Monoclinic C3H5AuFN from first principles

This crystal was built from C3H5AuClN (P21) by replacing Cl by F.

VASP relaxed the cell in HSE06+D3, with PBE PAW potentials (H, C, N, F, Au), a 520 eV cutoff, Gaussian smearing of 0.02 eV, 25% exact exchange screened at 0.2 1/Å, and energies, forces and stresses corrected to twice the k-points along each axis by r2SCAN's change. That geometry also served for the hybrid DD-RSH-CAM (our DFT code). A copy was also relaxed with r2SCAN+D3(BJ) (our DFT code).

Computing times, on virtual CPUs of a shared AMD EPYC server
Method | k-points | One run
HSE06+D3 (VASP) | 4×3×2 | not given
r2SCAN+D3(BJ) (our DFT code) | 5×4×2 | 31 s on 1 CPU
DD-RSH-CAM (our DFT code) | 3×2×1 | 42 s on 1 CPU
HSE06+BSE (VASP) | 6×4×3 | not given
One run is the wall time to compute the 22-atom cell from scratch, at fixed geometry with those k-points, plus any analysis of its bands, orbitals and charges, which differs between methods. One run of DD-RSH-CAM (our DFT code) leaves out the run for its permittivity. Semilocal runs correct the energies, forces and stresses of HSE06+D3 (VASP) for a coarse k-mesh, and a single run's time leaves them out. The time of a method with +BSE in its name includes its semilocal bands and screening, but not the run whose gap it borrows.

The formation energy's elemental references include diamond-cubic C. HSE06+D3 (VASP): In tests on layered crystals, this functional mostly had a layer's own lattice within 1%, but put the layers 2 to 3% too far apart. DD-RSH-CAM is a range-separated dielectric-dependent hybrid on PBE, with full exact exchange at short range and a share 1/ε∞ at long range. Its range is here the published mean, and isn't fitted. By the cell's electronic permittivity in r2SCAN, 1/ε∞ is 36.2%. The HSE06+D3 k-mesh is coarse, which can put its gap about 0.05 eV off.

Monoclinic, P21/m (No. 11), with a = 4.362 Å, b = 6.122 Å, c = 9.235 Å, β = 91.0°
H 4f (0.268, 0.106, 0.318), 2e (0.511, 1/4, 0.544), 4f (0.784, 0.105, 0.441)
C 2e (0.694, 1/4, 0.074), 2e (0.415, 1/4, 0.317), 2e (0.640, 1/4, 0.444)
N 2e (0.568, 1/4, 0.182)
F 2e (0.114, 1/4, 0.710)
Au 2e (0.098, 3/4, 0.104)

Band gap (eV): HSE06+D3 gives 4.94, r2SCAN+D3(BJ) gives 3.82, DD-RSH-CAM gives 6.80
Formation energy (eV/atom): r2SCAN+D3(BJ) gives −0.231
Volume per atom (Å³): HSE06+D3 gives 11.21, r2SCAN+D3(BJ) gives 10.32

In HSE06+D3 the gap is indirect; the valence edge is mainly Au d and Au s. Excitons were added by the Bethe-Salpeter equation (HSE06+BSE, in VASP), on PBEsol bands moved rigidly to the gap of HSE06+D3. In tests, such excitons' binding energies lay up to 35% above those of published calculations. The ions are held still. In a polar crystal their screening weakens the real binding, at times severalfold if it is well under 1 eV. The equation's k-mesh and limited bands can put its refractive index 5% off, or 10% near the absorption edge. HSE06's gap is often 1 to 3 eV too narrow in a wide-gap crystal, and about 1 eV in a thin film, which puts the excitons too low by as much, and an index up to 15% too high. In HSE06+BSE, the lowest direct exciton's binding energy is 1.76 eV, the lowest bright exciton's energy is 3.35 eV and the mean refractive index at 589 nm is 1.87. The binding energy counts from the smallest direct gap, and that exciton is bright.

At 0 K, rVV10 in our DFT code finds almost no stiffness against one strain.